Relaxed structures: Ga2AlAs3

One point defect at a time was put into Ga2AlAs3: Ga vacancy (site 2 of 4); Ga vacancy (site 4 of 4). The perfect cell has 24 atoms. Its lattice was held, and the atoms relaxed.

Ga2AlAs3 (P1), relaxed in PBEsol (GPAW):
24
Lattice="0.0005 4.0158 6.6024 -0.0005 4.0158 -6.6024 -10.4104 2.0079 -0.0008" pbc="T T T"
As -8.098 6.024 -5.767
Ga -4.626 4.016 -3.304
Al -8.101 6.023 -3.297
Al -1.159 6.023 -3.298
As -9.254 4.015 -2.478
As -2.309 4.016 -2.479
As -5.788 6.024 -2.478
As -9.254 8.03 -2.478
Ga -5.783 2.008 -0.007
Ga -9.253 4.016 -0.006
Ga -2.311 4.016 -0.009
Ga -5.783 6.024 -0.007
Ga -9.253 8.032 -0.006
Ga -2.311 8.032 -0.009
As -1.157 2.009 0.835
As -4.626 4.016 0.826
As -8.098 6.024 0.835
As -1.157 6.024 0.835
As -4.626 8.032 0.826
Ga -4.626 4.016 3.299
Al -8.1 6.023 3.305
Al -1.158 6.023 3.304
As -2.308 4.016 4.123
As -5.787 6.024 4.125

A neutral Ga vacancy (site 2 of 4) in Ga2AlAs3 (P1), 24-atom cell, relaxed in PBEsol (GPAW):
23
Lattice="0.0005 4.0158 6.6024 -0.0005 4.0158 -6.6024 -10.4104 2.0079 -0.0008" pbc="T T T"
As -8.076 6.018 -5.78
Ga -4.631 3.996 -3.311
Al -8.06 6.041 -3.295
Al -1.232 6.09 -3.284
As -9.243 4.003 -2.477
As -5.689 6.092 -2.518
As -9.27 8.056 -2.494
As -2.312 4.03 -2.448
Ga -2.317 8.036 -0.099
Ga -5.734 2.06 -0.047
Ga -9.244 4.023 -0.001
Ga -2.393 4.025 0.043
Ga -5.735 5.958 -0.039
Ga -9.259 8.032 -0.016
As -1.173 2.01 0.831
As -8.072 6.034 0.833
As -1.175 6.036 0.838
As -4.627 8.027 0.815
As -4.661 4.012 1.077
Al -7.999 6.018 3.326
Al -1.215 5.988 3.327
As -2.564 4.035 4.044
As -5.618 5.873 4.065

A neutral Ga vacancy (site 4 of 4) in Ga2AlAs3 (P1), 24-atom cell, spin-polarized, relaxed in PBEsol (GPAW):
23
Lattice="0.0005 4.0158 6.6024 -0.0005 4.0158 -6.6024 -10.4104 2.0079 -0.0008" pbc="T T T"
Al -1.144 6.021 -3.368
Ga -4.63 4.012 -3.292
Al -8.144 5.979 -3.327
As -2.295 4.016 -2.484
As -5.806 6.031 -2.486
As -9.247 8.034 -2.486
As -9.213 4.02 -2.258
Ga -5.892 2.018 0.006
Ga -2.239 3.952 0
Ga -5.837 6.006 -0.005
Ga -9.24 8.045 -0.016
Ga -2.264 8.068 0.01
As -0.919 1.989 0.758
As -8.258 2.161 0.769
As -4.612 3.993 0.812
As -8.198 5.934 0.786
As -4.648 8.049 0.83
As -1.153 6.013 0.864
Ga -4.614 4.016 3.293
Al -8.145 6.079 3.283
Al -1.074 6.018 3.358
As -2.292 4.007 4.128
As -5.81 6.016 4.12
